Monoclinic B2In2PAs3 from first principles

This crystal was derived from Ga2Al2PAs3 (Cm; itself made from AlAs by substitution) by replacing Ga by B, then replacing Al by In.

Method
Our DFT code relaxed the cell in r2SCAN, with our DFT code's soft PAW datasets, plane waves to 500 eV, Gaussian smearing of 0.1 eV. That geometry also served for LDA (GPAW). A copy was also relaxed with PBEsol (our DFT code).

Computing times, on virtual CPUs of a shared AMD EPYC server
Method | k-points | One run
r2SCAN (our DFT code) | 11×7×11 | 2.8 min on 2 CPUs
PBEsol (our DFT code) | 11×7×11 | 2.7 min on 1 CPU
LDA (GPAW) | 11×7×11 | not given
LAK (VASP) | 11×7×11 | not given
HSE06 (our DFT code) | 10×7×10 | 81 s on 16 CPUs
One run is the wall time to compute the 8-atom cell from scratch, at fixed geometry with those k-points, plus any analysis of its bands, orbitals and charges, which differs between methods.

The formation energy's elemental references include orthorhombic P. The density of states is a broadened average over interpolated bands, and can be 20% or more from the value at the Fermi level itself.

Properties
Method | Formation energy (eV/atom) | Volume per atom (Å³) | Density of states within 0.4 eV of E_F (states/eV per atom)
r2SCAN | 0.117 | 20.03 | 0.09
PBEsol | 0.215 | 19.60 | 0.16
LDA | n/a | n/a | 0.14

It has no band gap in r2SCAN. The machine-learned potential SevenNet-0 has no result, as it relaxes the crystal to another structure.

Stability
At 0 K, r2SCAN finds no imaginary vibration at the zone centre, though PBEsol finds a vibration that is very soft or unstable. In r2SCAN it is unstable against its elements.

Structure
data_B2In2PAs3
_symmetry_space_group_name_H-M 'Cm'
_symmetry_Int_Tables_number 8
_cell_length_a 14.522
_cell_length_b 3.776
_cell_length_c 6.545
_cell_angle_alpha 90
_cell_angle_beta 116.75
_cell_angle_gamma 90
loop_
_atom_site_label
_atom_site_fract_x
_atom_site_fract_y
_atom_site_fract_z
In1 0.7518 0 0.0782
In2 0.2554 0 0.5959
P1 0.1599 0 0.8265
B1 0.5036 0 0.1699
B2 0.0085 0 0.6756
As1 0.6621 0 0.329
As2 0.9539 0 0.2861
As3 0.4567 0 0.7908